Relaxed structures: MoTe2

Films of MoTe2 with (001) faces were cut to different thicknesses. Each has the bulk's composition, and bare surfaces. The in-plane lattice was held at the bulk's, and all atoms relaxed.

The (001) surface of MoTe2 (Pa-3), 6.8 Å film, relaxed in PBE (doubtful: the cells may differ in a second way, such as a distortion that only some of them made, so their differences needn't come from the stated change):
12
Lattice="6.7618 0 0 0 6.7618 0 0 0 18.1461" pbc="T T F"
Te 1.691 1.627 7.411
Te 5.072 1.606 7.401
Te 1.69 5.007 7.411
Te 5.071 4.986 7.401
Mo 0 0.149 9.073
Mo 3.381 0.149 9.073
Mo 0 3.53 9.073
Mo 3.381 3.53 9.073
Te 1.691 1.606 10.745
Te 5.072 1.627 10.735
Te 1.69 4.986 10.745
Te 5.07 5.007 10.735

The (001) surface of MoTe2 (Pa-3), 10.1 Å film, spin-polarized, relaxed in PBE (doubtful: the cells may differ in a second way, such as a distortion that only some of them made, so their differences needn't come from the stated change):
18
Lattice="6.7618 0 0 0 6.7618 0 0 0 21.5269" pbc="T T F"
Te 5.601 2.281 6.855
Te 4.542 5.662 6.855
Te 1.045 0.1 8.164
Te 2.336 3.481 8.164
Mo 3.673 1.109 8.431
Mo 6.469 4.49 8.431
Te 5.716 2.345 10.055
Te 4.427 5.726 10.055
Mo 0 0 10.763
Mo 3.381 3.381 10.763
Te 2.335 1.036 11.472
Te 1.046 4.417 11.472
Mo 0.292 2.272 13.096
Mo 3.089 5.652 13.096
Te 4.426 3.281 13.363
Te 5.716 6.662 13.363
Te 2.22 1.1 14.672
Te 1.161 4.481 14.672

The (001) surface of MoTe2 (Pa-3), 13.5 Å film, relaxed in PBE (doubtful: the cells may differ in a second way, such as a distortion that only some of them made, so their differences needn't come from the stated change):
24
Lattice="6.7618 0 0 0 6.7618 0 0 0 24.9076" pbc="T T F"
Te 4.648 0.623 6.841
Te 5.495 4.004 6.841
Te 2.42 3.181 7.995
Te 0.961 6.562 7.995
Mo 3.243 0.835 9.11
Mo 0.138 4.216 9.11
Te 5.672 1.946 9.955
Te 4.471 5.327 9.955
Mo 3.189 2.988 10.639
Mo 0.192 6.369 10.639
Te 2.446 0.571 11.797
Te 0.935 3.952 11.797
Te 5.827 0.571 13.11
Te 4.316 3.952 13.11
Mo 6.57 2.988 14.268
Mo 3.573 6.369 14.268
Te 2.291 1.946 14.952
Te 1.09 5.327 14.952
Mo 6.624 0.835 15.798
Mo 3.519 4.216 15.798
Te 5.801 3.181 16.912
Te 4.342 6.562 16.912
Te 1.267 0.623 18.066
Te 2.114 4.004 18.066
